Relaxed structures: SrNiCuSi

Films of SrNiCuSi with (11-20) faces were cut to different thicknesses. Each has the bulk's composition, and bare surfaces. The in-plane lattice was held at the bulk's, and all atoms relaxed.

The (11-20) surface of SrNiCuSi (P-6m2), 4.0 Å film, relaxed in r2SCAN:
16
Lattice="10.585 0 0 0 7.0319 0 0 0 15.0227" pbc="T T F"
Sr 0 3.706 6.267
Cu 2.169 1.119 6.414
Cu 8.416 1.119 6.414
Sr 5.293 1.174 6.552
Ni 2.96 3.532 6.589
Ni 7.625 3.532 6.589
Si 2.639 5.801 6.663
Si 7.946 5.801 6.663
Ni 2.96 0.016 8.434
Ni 7.625 0.016 8.434
Si 2.639 2.285 8.36
Si 7.946 2.285 8.36
Sr 5.293 4.69 8.471
Cu 2.169 4.634 8.608
Cu 8.416 4.634 8.608
Sr 0 0.19 8.756

The (11-20) surface of SrNiCuSi (P-6m2), 4.0 Å film, relaxed in PBEsol:
16
Lattice="10.4786 0 0 0 6.9965 0 0 0 15.0227" pbc="T T F"
Sr 0 3.665 6.31
Cu 2.129 1.114 6.417
Cu 8.35 1.114 6.417
Sr 5.239 1.187 6.588
Ni 2.947 3.513 6.586
Ni 7.531 3.513 6.586
Si 2.606 5.773 6.658
Si 7.872 5.773 6.658
Ni 2.947 0.015 8.437
Ni 7.531 0.015 8.437
Si 2.606 2.275 8.365
Si 7.872 2.275 8.365
Sr 5.239 4.685 8.435
Cu 2.129 4.612 8.606
Cu 8.35 4.612 8.606
Sr 0 0.167 8.713

The (11-20) surface of SrNiCuSi (P-6m2), 6.1 Å film, relaxed in r2SCAN:
24
Lattice="10.585 0 0 0 7.0319 0 0 0 17.0453" pbc="T T F"
Sr 0 3.715 5.938
Sr 5.293 1.162 6.325
Cu 2.3 1.135 6.512
Cu 8.285 1.135 6.512
Si 2.654 5.82 6.578
Si 7.931 5.82 6.578
Ni 2.842 3.518 6.656
Ni 7.743 3.518 6.656
Sr 0 0.161 8.523
Si 2.83 2.278 8.523
Si 7.755 2.278 8.523
Cu 1.987 4.695 8.523
Sr 5.293 4.683 8.523
Cu 8.598 4.695 8.523
Ni 3.07 6.971 8.523
Ni 7.515 6.971 8.523
Ni 2.842 3.518 10.389
Ni 7.743 3.518 10.389
Cu 2.3 1.135 10.534
Cu 8.285 1.135 10.534
Si 2.654 5.82 10.467
Si 7.931 5.82 10.467
Sr 5.293 1.162 10.721
Sr 0 3.715 11.107

The (11-20) surface of SrNiCuSi (P-6m2), 6.1 Å film, relaxed in PBEsol:
24
Lattice="10.4786 0 0 0 6.9965 0 0 0 17.0453" pbc="T T F"
Sr 0 3.67 6.016
Sr 5.239 1.181 6.379
Cu 2.261 1.13 6.52
Cu 8.217 1.13 6.52
Si 2.628 5.789 6.592
Si 7.85 5.789 6.592
Ni 2.837 3.503 6.65
Ni 7.642 3.503 6.65
Sr 0 0.153 8.523
Si 2.811 2.278 8.523
Si 7.667 2.278 8.523
Cu 1.934 4.659 8.523
Sr 5.239 4.659 8.523
Cu 8.544 4.659 8.523
Ni 3.056 6.94 8.523
Ni 7.422 6.94 8.523
Ni 2.837 3.503 10.395
Ni 7.642 3.503 10.395
Cu 2.261 1.13 10.526
Cu 8.217 1.13 10.526
Si 2.628 5.789 10.453
Si 7.85 5.789 10.453
Sr 5.239 1.181 10.666
Sr 0 3.67 11.029

The (11-20) surface of SrNiCuSi (P-6m2), 8.1 Å film, relaxed in r2SCAN:
32
Lattice="10.585 0 0 0 7.0319 0 0 0 19.068" pbc="T T F"
Sr 0 3.683 5.926
Sr 5.293 1.213 6.275
Cu 2.327 1.12 6.492
Cu 8.258 1.12 6.492
Ni 2.813 3.519 6.632
Ni 7.772 3.519 6.632
Si 2.647 5.798 6.588
Si 7.938 5.798 6.588
Sr 0 0.08 8.338
Sr 5.293 4.701 8.388
Si 2.774 2.328 8.5
Si 7.812 2.328 8.5
Ni 3.007 7.002 8.539
Ni 7.578 7.002 8.539
Cu 2.18 4.695 8.618
Cu 8.405 4.695 8.618
Cu 2.18 1.179 10.45
Cu 8.405 1.179 10.45
Ni 3.007 3.486 10.529
Ni 7.578 3.486 10.529
Si 2.774 5.844 10.568
Si 7.812 5.844 10.568
Sr 5.293 1.185 10.68
Sr 0 3.596 10.73
Ni 2.813 0.003 12.436
Ni 7.772 0.003 12.436
Si 2.647 2.282 12.48
Si 7.938 2.282 12.48
Cu 2.327 4.636 12.576
Cu 8.258 4.636 12.576
Sr 5.293 4.729 12.793
Sr 0 0.167 13.142

The (11-20) surface of SrNiCuSi (P-6m2), 8.1 Å film, relaxed in PBEsol:
32
Lattice="10.4786 0 0 0 6.9965 0 0 0 19.068" pbc="T T F"
Sr 0 3.655 6.029
Sr 5.239 1.205 6.354
Cu 2.282 1.12 6.497
Cu 8.197 1.12 6.497
Ni 2.821 3.5 6.632
Ni 7.658 3.5 6.632
Si 2.621 5.772 6.597
Si 7.857 5.772 6.597
Sr 0 0.072 8.365
Sr 5.239 4.676 8.404
Si 2.753 2.317 8.511
Si 7.726 2.317 8.511
Ni 2.994 6.972 8.541
Ni 7.484 6.972 8.541
Cu 2.138 4.667 8.614
Cu 8.341 4.667 8.614
Cu 2.138 1.169 10.454
Cu 8.341 1.169 10.454
Ni 2.994 3.473 10.527
Ni 7.484 3.473 10.527
Si 2.753 5.816 10.557
Si 7.726 5.816 10.557
Sr 5.239 1.178 10.664
Sr 0 3.57 10.703
Ni 2.821 0.002 12.436
Ni 7.658 0.002 12.436
Si 2.621 2.274 12.471
Si 7.857 2.274 12.471
Cu 2.282 4.618 12.571
Cu 8.197 4.618 12.571
Sr 5.239 4.704 12.714
Sr 0 0.157 13.039

The (11-20) surface of SrNiCuSi (P-6m2), 10.1 Å film, relaxed in r2SCAN:
40
Lattice="10.585 0 0 0 7.0319 0 0 0 21.0906" pbc="T T F"
Sr 0 3.674 5.906
Sr 5.293 1.21 6.251
Cu 2.326 1.137 6.504
Cu 8.259 1.137 6.504
Ni 2.818 3.512 6.639
Ni 7.767 3.512 6.639
Si 2.64 5.808 6.594
Si 7.945 5.808 6.594
Sr 0 0.068 8.279
Sr 5.293 4.699 8.356
Si 2.768 2.324 8.548
Si 7.817 2.324 8.548
Ni 3.002 7.016 8.548
Ni 7.583 7.016 8.548
Cu 2.182 4.692 8.602
Cu 8.403 4.692 8.602
Cu 2.224 1.153 10.545
Sr 5.293 1.167 10.545
Cu 8.361 1.153 10.545
Sr 0 3.519 10.545
Ni 2.983 3.503 10.545
Ni 7.602 3.503 10.545
Si 2.789 5.862 10.545
Si 7.796 5.862 10.545
Si 2.768 2.324 12.542
Si 7.817 2.324 12.542
Cu 2.182 4.692 12.488
Cu 8.403 4.692 12.488
Ni 3.002 7.016 12.543
Ni 7.583 7.016 12.543
Sr 5.293 4.699 12.734
Sr 0 0.068 12.811
Ni 2.818 3.512 14.451
Ni 7.767 3.512 14.451
Si 2.64 5.808 14.496
Si 7.945 5.808 14.496
Cu 2.326 1.137 14.586
Cu 8.259 1.137 14.586
Sr 5.293 1.21 14.839
Sr 0 3.674 15.185

The (11-20) surface of SrNiCuSi (P-6m2), 10.1 Å film, relaxed in PBEsol:
40
Lattice="10.4786 0 0 0 6.9965 0 0 0 21.0906" pbc="T T F"
Sr 0 3.641 6.018
Sr 5.239 1.22 6.338
Cu 2.28 1.133 6.517
Cu 8.198 1.133 6.517
Ni 2.823 3.496 6.644
Ni 7.656 3.496 6.644
Si 2.611 5.782 6.607
Si 7.868 5.782 6.607
Sr 0 0.06 8.329
Sr 5.239 4.678 8.387
Si 2.753 2.314 8.553
Si 7.726 2.314 8.553
Cu 2.14 4.665 8.606
Cu 8.339 4.665 8.606
Ni 2.988 6.98 8.552
Ni 7.491 6.98 8.552
Cu 2.193 1.145 10.545
Cu 8.285 1.145 10.545
Sr 5.239 1.163 10.545
Sr 0 3.493 10.545
Ni 2.962 3.488 10.545
Ni 7.516 3.488 10.545
Si 2.777 5.831 10.545
Si 7.701 5.831 10.545
Si 2.753 2.314 12.537
Si 7.726 2.314 12.537
Cu 2.14 4.665 12.485
Cu 8.339 4.665 12.485
Ni 2.988 6.98 12.539
Ni 7.491 6.98 12.539
Sr 5.239 4.678 12.704
Sr 0 0.06 12.762
Ni 2.823 3.496 14.447
Ni 7.656 3.496 14.447
Si 2.611 5.782 14.484
Si 7.868 5.782 14.484
Cu 2.28 1.133 14.573
Cu 8.198 1.133 14.573
Sr 5.239 1.22 14.752
Sr 0 3.641 15.072
